Relaxed structures: Al2S3

In Al2S3, a fraction x of the S atoms was replaced by Se. Every composition used one cell of 10 atoms with 6 of these sites, and the atoms and the lattice relaxed.

Al2S3 (Cm), relaxed in HSE06 (VASP):
{"group": "Cm", "cell": {"a": 6.514, "b": 11.151, "c": 3.664, "beta": 124.22}, "sites": [["Al", "4b", 0.496, 0.3405, 0.996], ["S", "2a", 0.2281, 0, 0.2278], ["S", "4b", 0.2414, 0.328, 0.2415]]}

Al2S3 (started in Cm), relaxed in PBEsol (GPAW) (doubtful: it relaxed to a cell whose proportions differ from the given one's by over 8%):
{"group": "Imm2", "cell": {"a": 3.644, "b": 11.033, "c": 5.3}, "sites": [["Al", "4d", 0, 0.1588, 0.003], ["S", "2a", 0, 0, 0.7563], ["S", "4d", 0, 0.334, 0.7675]]}

Al2S3 (Cm), relaxed in r2SCAN (VASP):
{"group": "Cm", "cell": {"a": 6.485, "b": 11.129, "c": 3.665, "beta": 124.4}, "sites": [["Al", "4b", 0.496, 0.3408, 0.9961], ["S", "2a", 0.2316, 0, 0.2312], ["S", "4b", 0.2396, 0.3291, 0.2397]]}

Al2SeS2 (Cc), relaxed in PBEsol (GPAW) (doubtful: it relaxed to a cell whose proportions differ from the given one's by over 8%):
{"group": "Cc", "cell": {"a": 6.569, "b": 11.146, "c": 6.563, "beta": 110.98}, "sites": [["Al", "4a", 0.2444, 0.4103, 0.4993], ["Al", "4a", 0.2555, 0.0949, 0.5016], ["S", "4a", 0.1289, 0.251, 0.6211], ["S", "4a", 0.1312, 0.4177, 0.1232], ["Se", "4a", 0.1386, 0.0939, 0.1063]]}

Al2SeS2 (Cc), relaxed in r2SCAN (VASP):
{"group": "Cc", "cell": {"a": 6.636, "b": 11.245, "c": 6.627, "beta": 111.27}, "sites": [["Al", "4a", 0.2444, 0.411, 0.4982], ["Al", "4a", 0.2567, 0.0949, 0.5015], ["S", "4a", 0.1276, 0.4223, 0.1263], ["S", "4a", 0.1353, 0.2513, 0.6149], ["Se", "4a", 0.1345, 0.0882, 0.1106]]}

Al2Se2S (P1), relaxed in PBEsol (GPAW) (doubtful: it relaxed to a cell whose proportions differ from the given one's by over 8%):
10
Lattice="1.8662 5.6779 2.7716 -1.8982 5.6653 -2.7239 -3.7752 0.0336 5.5027" pbc="T T T"
Se -1.87 1.847 1.522
S -1.917 5.686 1.487
Se -1.903 9.55 1.578
Al -1.923 3.923 2.788
Al -1.916 7.449 2.792
S -3.776 3.818 4.183
Se -3.818 7.485 4.307
Al -3.778 1.898 5.467
Al -3.765 9.569 5.564
Se -1.916 5.718 6.84

Al2Se2S (P1), relaxed in r2SCAN (VASP):
10
Lattice="1.8832 5.7343 2.808 -1.9089 5.7178 -2.7562 -3.7982 0.0335 5.5683" pbc="T T T"
Se -1.885 1.924 1.497
S -1.922 5.738 1.578
Se -1.913 9.577 1.553
Al -1.938 3.954 2.83
Al -1.923 7.522 2.834
S -3.801 3.797 4.197
Se -3.836 7.619 4.317
Al -3.802 1.92 5.538
Al -3.781 9.657 5.641
Se -1.914 5.775 6.995

Al4Se5S (Cm), relaxed in PBEsol (GPAW) (doubtful: it relaxed to a cell whose proportions differ from the given one's by over 8%):
{"group": "Cm", "cell": {"a": 6.728, "b": 11.419, "c": 6.723, "beta": 110.99}, "sites": [["Al", "4b", 0.4987, 0.1555, 0.5005], ["Al", "4b", 0.4997, 0.34, 0.0008], ["S", "2a", 0.3837, 0, 0.6189], ["Se", "2a", 0.3699, 0.5, 0.13], ["Se", "4b", 0.3867, 0.1571, 0.1125], ["Se", "4b", 0.3867, 0.3387, 0.6132]]}

Al4Se5S (Cm), relaxed in r2SCAN (VASP):
{"group": "Cm", "cell": {"a": 6.803, "b": 11.526, "c": 6.799, "beta": 111.32}, "sites": [["Al", "4b", 0.0002, 0.1604, 0.0001], ["Al", "4b", 0.4996, 0.1558, 0.4999], ["S", "2a", 0.3902, 0, 0.6121], ["Se", "2a", 0.376, 0.5, 0.1232], ["Se", "4b", 0.3828, 0.3333, 0.6171], ["Se", "4b", 0.3829, 0.1625, 0.1166]]}

Al2Se3 (Cm), relaxed in HSE06 (VASP):
{"group": "Cm", "cell": {"a": 6.846, "b": 11.658, "c": 3.845, "beta": 124.17}, "sites": [["Al", "4b", 0.4976, 0.3401, 0.9977], ["Se", "2a", 0.2392, 0, 0.2391], ["Se", "4b", 0.2342, 0.334, 0.2342]]}

Al2Se3 (started in Cm), relaxed in PBEsol (GPAW) (doubtful: it relaxed to a cell whose proportions differ from the given one's by over 8%):
{"group": "Imm2", "cell": {"a": 3.821, "b": 11.532, "c": 5.571}, "sites": [["Al", "4d", 0, 0.1594, 0.0011], ["Se", "2a", 0, 0, 0.7455], ["Se", "4d", 0, 0.3402, 0.7748]]}

Al2Se3 (started in Cm), relaxed in r2SCAN (VASP):
{"group": "Imm2", "cell": {"a": 3.849, "b": 11.653, "c": 5.642}, "sites": [["Al", "4d", 0, 0.1597, 0.0023], ["Se", "2a", 0, 0, 0.7587], ["Se", "4d", 0, 0.3346, 0.7669]]}
